Relaxed structures: Rh4Ni

One point defect at a time was put into Rh4Ni: Ni vacancy; Rh vacancy (next to 4 Ni and 8 Rh); C interstitial. The perfect cell has 25 atoms. Its lattice was held, and the atoms relaxed.

Rh4Ni (I4/mmm), relaxed in r2SCAN+rVV10:
{"group": "I4/mmm", "cell": {"a": 2.67, "c": 18.194}, "sites": [["Ni", "2a", 0, 0, 0], ["Rh", "4e", 0, 0, 0.1978], ["Rh", "4e", 0, 0, 0.4062]]}

A neutral Ni vacancy in Rh4Ni (I4/mmm), 25-atom cell, relaxed in r2SCAN:
{"group": "I4/m", "cell": {"a": 5.988, "c": 18.267}, "sites": [["Ni", "8h", 0.098, 0.3009, 0.5], ["Rh", "4e", 0, 0, 0.1968], ["Rh", "4e", 0, 0, 0.4062], ["Rh", "16i", 0.0993, 0.2967, 0.0924], ["Rh", "16i", 0.1009, 0.2999, 0.3025]]}

A neutral Ni vacancy in Rh4Ni (I4/mmm), 25-atom cell, relaxed in PBEsol:
{"group": "I4/m", "cell": {"a": 5.952, "c": 18.231}, "sites": [["Ni", "8h", 0.0969, 0.3004, 0.5], ["Rh", "4e", 0, 0, 0.197], ["Rh", "4e", 0, 0, 0.4055], ["Rh", "16i", 0.0992, 0.2968, 0.093], ["Rh", "16i", 0.1008, 0.3, 0.3024]]}

A neutral Ni vacancy in Rh4Ni (I4/mmm), 25-atom cell, relaxed in r2SCAN+rVV10:
{"group": "I4/m", "cell": {"a": 5.97, "c": 18.194}, "sites": [["Ni", "8h", 0.0982, 0.3009, 0.5], ["Rh", "4e", 0, 0, 0.1969], ["Rh", "4e", 0, 0, 0.4063], ["Rh", "16i", 0.0992, 0.2964, 0.0922], ["Rh", "16i", 0.1009, 0.2999, 0.3025]]}

A neutral Rh vacancy (next to 4 Ni and 8 Rh) in Rh4Ni (I4/mmm), 25-atom cell, relaxed in r2SCAN:
{"group": "I4", "cell": {"a": 5.988, "c": 18.267}, "sites": [["Ni", "2a", 0, 0, 0.8003], ["Ni", "8c", 0.0991, 0.2942, 0.2983], ["Rh", "2a", 0, 0, 0.3933], ["Rh", "2a", 0, 0, 0.6024], ["Rh", "2a", 0, 0, 0.9986], ["Rh", "8c", 0.0991, 0.2969, 0.1032], ["Rh", "8c", 0.0994, 0.3033, 0.7062], ["Rh", "8c", 0.1012, 0.2995, 0.4982], ["Rh", "8c", 0.1022, 0.3, 0.894]]}

A neutral Rh vacancy (next to 4 Ni and 8 Rh) in Rh4Ni (I4/mmm), 25-atom cell, relaxed in PBEsol:
{"group": "I4", "cell": {"a": 5.952, "c": 18.231}, "sites": [["Ni", "2a", 0, 0, 0.2002], ["Ni", "8c", 0.0989, 0.294, 0.6983], ["Rh", "2a", 0, 0, 0.0023], ["Rh", "2a", 0, 0, 0.3986], ["Rh", "2a", 0, 0, 0.7942], ["Rh", "8c", 0.0991, 0.297, 0.5031], ["Rh", "8c", 0.1002, 0.3029, 0.1056], ["Rh", "8c", 0.1009, 0.2997, 0.8983], ["Rh", "8c", 0.1017, 0.3001, 0.2945]]}

A neutral Rh vacancy (next to 4 Ni and 8 Rh) in Rh4Ni (I4/mmm), 25-atom cell, relaxed in r2SCAN+rVV10:
{"group": "I4", "cell": {"a": 5.97, "c": 18.194}, "sites": [["Ni", "2a", 0, 0, 0.8003], ["Ni", "8c", 0.0988, 0.2935, 0.2982], ["Rh", "2a", 0, 0, 0.3934], ["Rh", "2a", 0, 0, 0.6024], ["Rh", "2a", 0, 0, 0.9986], ["Rh", "8c", 0.099, 0.2967, 0.1033], ["Rh", "8c", 0.0999, 0.3033, 0.7063], ["Rh", "8c", 0.1012, 0.2995, 0.4983], ["Rh", "8c", 0.1021, 0.3001, 0.8939]]}

A neutral C interstitial in Rh4Ni (I4/mmm), 25-atom cell, relaxed in r2SCAN:
{"group": "I4/m", "cell": {"a": 5.988, "c": 18.267}, "sites": [["C", "2a", 0, 0, 0], ["Ni", "2b", 0, 0, 0.5], ["Ni", "8h", 0.1014, 0.303, 0], ["Rh", "4e", 0, 0, 0.1037], ["Rh", "4e", 0, 0, 0.3011], ["Rh", "16i", 0.0945, 0.2981, 0.4047], ["Rh", "16i", 0.1017, 0.3037, 0.1986]]}

A neutral C interstitial in Rh4Ni (I4/mmm), 25-atom cell, relaxed in PBEsol:
{"group": "I4/m", "cell": {"a": 5.952, "c": 18.231}, "sites": [["C", "2a", 0, 0, 0], ["Ni", "2b", 0, 0, 0.5], ["Ni", "8h", 0.1019, 0.3038, 0], ["Rh", "4e", 0, 0, 0.1037], ["Rh", "4e", 0, 0, 0.3011], ["Rh", "16i", 0.0948, 0.2983, 0.4041], ["Rh", "16i", 0.1017, 0.3033, 0.1987]]}

A neutral C interstitial in Rh4Ni (I4/mmm), 25-atom cell, relaxed in r2SCAN+rVV10:
{"group": "I4/m", "cell": {"a": 5.97, "c": 18.194}, "sites": [["C", "2a", 0, 0, 0], ["Ni", "2b", 0, 0, 0.5], ["Ni", "8h", 0.1015, 0.3034, 0], ["Rh", "4e", 0, 0, 0.1039], ["Rh", "4e", 0, 0, 0.3011], ["Rh", "16i", 0.0948, 0.2982, 0.4048], ["Rh", "16i", 0.1018, 0.3037, 0.1986]]}
